Relaxed structures: Pt2PdNiGe4

Hydrostatic pressure was applied to Pt2PdNiGe4. The atoms and the lattice relaxed at each pressure.

Pt2PdNiGe4 (Pm), relaxed in PBE (GPAW):
{"group": "Pm", "cell": {"a": 5.688, "b": 3.661, "c": 6.157, "beta": 90.02}, "sites": [["Ge", "1a", 0.1813, 0, 0.5766], ["Ge", "1a", 0.6906, 0, 0.9218], ["Ge", "1b", 0.301, 0.5, 0.0936], ["Ge", "1b", 0.8226, 0.5, 0.4028], ["Ni", "1a", 0.0016, 0, 0.1946], ["Pd", "1b", 0.997, 0.5, 0.8144], ["Pt", "1a", 0.5047, 0, 0.3035], ["Pt", "1b", 0.5013, 0.5, 0.6927]]}

Pt2PdNiGe4 (Pm), at 1.5 GPa, relaxed in PBE (GPAW):
{"group": "Pm", "cell": {"a": 5.672, "b": 3.646, "c": 6.133, "beta": 90.01}, "sites": [["Ge", "1a", 0.1802, 0, 0.4236], ["Ge", "1a", 0.6901, 0, 0.078], ["Ge", "1b", 0.3015, 0.5, 0.9066], ["Ge", "1b", 0.8236, 0.5, 0.5973], ["Ni", "1a", 0.0025, 0, 0.8062], ["Pd", "1b", 0.9962, 0.5, 0.185], ["Pt", "1a", 0.5054, 0, 0.6958], ["Pt", "1b", 0.5005, 0.5, 0.3076]]}

Pt2PdNiGe4 (Pm), at 3 GPa, relaxed in PBE (GPAW):
{"group": "Pm", "cell": {"a": 5.657, "b": 3.633, "c": 6.11, "beta": 90.03}, "sites": [["Ge", "1a", 0.1791, 0, 0.4238], ["Ge", "1a", 0.6896, 0, 0.0778], ["Ge", "1b", 0.3019, 0.5, 0.9066], ["Ge", "1b", 0.8246, 0.5, 0.5974], ["Ni", "1a", 0.0033, 0, 0.8069], ["Pd", "1b", 0.9956, 0.5, 0.1845], ["Pt", "1a", 0.506, 0, 0.6951], ["Pt", "1b", 0.4999, 0.5, 0.3079]]}

Pt2PdNiGe4 (Pm), at 4.5 GPa, relaxed in PBE (GPAW):
{"group": "Pm", "cell": {"a": 5.642, "b": 3.62, "c": 6.088, "beta": 90.05}, "sites": [["Ge", "1a", 0.1781, 0, 0.4239], ["Ge", "1a", 0.6892, 0, 0.0777], ["Ge", "1b", 0.3024, 0.5, 0.9067], ["Ge", "1b", 0.8255, 0.5, 0.5975], ["Ni", "1a", 0.004, 0, 0.8075], ["Pd", "1b", 0.995, 0.5, 0.184], ["Pt", "1a", 0.5065, 0, 0.6944], ["Pt", "1b", 0.4993, 0.5, 0.3081]]}

Pt2PdNiGe4 (Pm), at 6 GPa, relaxed in PBE (GPAW):
{"group": "Pm", "cell": {"a": 5.625, "b": 3.609, "c": 6.068, "beta": 90.06}, "sites": [["Ge", "1a", 0.1773, 0, 0.4239], ["Ge", "1a", 0.6888, 0, 0.0776], ["Ge", "1b", 0.3028, 0.5, 0.9067], ["Ge", "1b", 0.8264, 0.5, 0.5978], ["Ni", "1a", 0.0047, 0, 0.8082], ["Pd", "1b", 0.9944, 0.5, 0.1836], ["Pt", "1a", 0.507, 0, 0.6939], ["Pt", "1b", 0.4987, 0.5, 0.3084]]}
